Tetragonal YScGe from first principles

YScGe was modelled from YZrGe (P4/nmm) by replacing Zr by Sc.

Method
We optimised the atoms and lattice with plane-wave r2SCAN, keeping the symmetry. For comparison we relaxed it with the hybrid HSE06.

Computing times, on virtual CPUs of a shared AMD EPYC server
Method | k-points | One run
r2SCAN | 9×9×5 | 32 s on 1 CPU
r2SCAN+SOC | 9×9×5 | 1.8 min on 1 CPU
HSE06 | 7×7×4 | 35 s on 4 CPUs
HISS+SOC | 7×7×4 | 4.3 min on 12 CPUs
One run is the wall time to compute the 6-atom cell from scratch, at fixed geometry with those k-points, plus any analysis of its bands, orbitals and charges, which differs between methods.

The plasma energy is the unscreened one, from the bands' slopes on the Fermi surface, which was sampled on a fine grid of its own, and not on the k-mesh. It is not the plasmon's energy, which is shifted by transitions between bands. Among metals that have been measured, Drude fits to optical data mostly come within 10% of such values for simple and noble metals. They are up to about 40% lower for transition metals and their compounds, and lower still for strongly correlated ones. The mean over directions is a root mean square. The resistivity is only the part that phonons cause in a perfect, ordered crystal, by the Boltzmann equation with harmonic phonons and no thermal expansion. In tests, half of 74 compounds measured 1.1 to 2 times r2SCAN's value, or 1.2 to 2.1 times PBEsol's, in part from their defects. A quarter measured more, carbides often several times as much, and a few about a third less than was computed. With a mean free path under about 3 nm a real metal's resistivity begins to saturate. That is left out, and may be why PBEsol puts titanium's and vanadium's about 25% high. Vanadium's is 60% high in r2SCAN, which makes its coupling too strong. The mean over directions is the inverse of the mean conductivity, and is near a polycrystal's value. HSE06 tends to make a metal's bands too wide and its moments too large, so a GGA is often nearer to measurement.

Structure
Tetragonal, P4/nmm (No. 129, origin choice 1), with a = 4.218 Å, c = 7.823 Å
Ge 2c (0, 1/2, 0.259)
Y 2c (1/2, 0, 0.351)
Sc 2a (0, 0, 0)

Properties
Property | r2SCAN | HSE06
Formation energy (eV/atom) | −0.852 | −0.863
Volume per atom (Å³) | 23.20 | 23.22
Resistivity from phonons at 300 K (mean over directions), in μΩ cm | 73.6 | n/a
Drude plasma energy (mean over directions), in eV | 2.31 | n/a

It has no band gap in r2SCAN, and the states at the Fermi level are mainly Y d and Sc d. It has none in HSE06 or HISS+SOC either.

Stability
At 0 K, r2SCAN finds no imaginary vibration in a supercell of 108 atoms.